Relaxed structures: Na2H2OS

In Na2H2OS, every S atom was replaced by Se or Te. Each began in the structure of Na2H2OS, and the atoms and the lattice relaxed within its symmetry.

Na2H2OTe (Pm), unstable to distortion according to a learned potential, relaxed in LDA (GPAW):
{"group": "Pm", "cell": {"a": 4.02, "b": 4.275, "c": 6.193, "beta": 101.89}, "sites": [["H", "1a", 0.9104, 0, 0.3428], ["H", "1b", 0.8077, 0.5, 0.6214], ["Na", "1a", 0.8121, 0, 0.8873], ["Na", "1b", 0.5144, 0.5, 0.2365], ["O", "1a", 0.7169, 0, 0.2174], ["Te", "1b", 0.2386, 0.5, 0.6946]]}

Na2H2OSe (Pm), held on the lattice of Na2H2OS, relaxed in LDA (GPAW):
{"group": "Pm", "cell": {"a": 3.474, "b": 3.788, "c": 5.977, "beta": 99.16}, "sites": [["H", "1a", 0.9481, 0, 0.3799], ["H", "1b", 0.8266, 0.5, 0.597], ["Na", "1a", 0.7973, 0, 0.8752], ["Na", "1b", 0.3754, 0.5, 0.2268], ["O", "1a", 0.7994, 0, 0.2265], ["Se", "1b", 0.2533, 0.5, 0.6946]]}
